Relaxed structures: Sr2Ni2SiGe

In Sr2Ni2SiGe, one Ge atom in 4 was replaced by Al, Ga or As. All runs used one cell of 24 atoms, in which the atoms and the lattice relaxed.

Al substituting for Ge in Sr2Ni2SiGe (Pmm2), 1 in 4, relaxed in PBEsol:
{"group": "Fmm2", "cell": {"a": 9.251, "b": 16.054, "c": 13.865}, "sites": [["Al", "4a", 0, 0, 0.542], ["Ge", "4a", 0, 0, 0.0403], ["Ge", "8c", 0, 0.2494, 0.5453], ["Ni", "4a", 0, 0, 0.2108], ["Ni", "4a", 0, 0, 0.7151], ["Ni", "8c", 0, 0.1263, 0.9532], ["Ni", "8c", 0, 0.1276, 0.4528], ["Ni", "8c", 0, 0.2488, 0.2151], ["Si", "8c", 0, 0.1232, 0.2905], ["Si", "8c", 0, 0.1257, 0.7895], ["Sr", "8b", 0.25, 0.25, 0.3756], ["Sr", "8d", 0.2482, 0, 0.8721], ["Sr", "16e", 0.2474, 0.1265, 0.1259]]}

Ga substituting for Ge in Sr2Ni2SiGe (Pmm2), 1 in 4, relaxed in PBEsol:
{"group": "Fmm2", "cell": {"a": 9.211, "b": 16.048, "c": 13.87}, "sites": [["Ga", "4a", 0, 0, 0.5422], ["Ge", "4a", 0, 0, 0.0414], ["Ge", "8c", 0, 0.2499, 0.5444], ["Ni", "4a", 0, 0, 0.2118], ["Ni", "4a", 0, 0, 0.7148], ["Ni", "8c", 0, 0.1258, 0.9537], ["Ni", "8c", 0, 0.1271, 0.4526], ["Ni", "8c", 0, 0.2497, 0.2143], ["Si", "8c", 0, 0.1244, 0.2899], ["Si", "8c", 0, 0.1252, 0.7904], ["Sr", "8b", 0.25, 0.25, 0.3752], ["Sr", "8d", 0.2499, 0, 0.3733], ["Sr", "16e", 0.2493, 0.1258, 0.1256]]}

As substituting for Ge in Sr2Ni2SiGe (Pmm2), 1 in 4, relaxed in PBEsol:
{"group": "Fmm2", "cell": {"a": 9.202, "b": 16.015, "c": 13.815}, "sites": [["As", "4a", 0, 0, 0.5442], ["Ge", "4a", 0, 0, 0.0465], ["Ge", "8c", 0, 0.2498, 0.5402], ["Ni", "4a", 0, 0, 0.2167], ["Ni", "4a", 0, 0, 0.7148], ["Ni", "8c", 0, 0.1237, 0.9553], ["Ni", "8c", 0, 0.1241, 0.4529], ["Ni", "8c", 0, 0.2479, 0.7102], ["Si", "8c", 0, 0.125, 0.7917], ["Si", "8c", 0, 0.1273, 0.2896], ["Sr", "8b", 0.25, 0.25, 0.3736], ["Sr", "8d", 0.2492, 0, 0.3764], ["Sr", "16e", 0.2484, 0.1242, 0.6245]]}
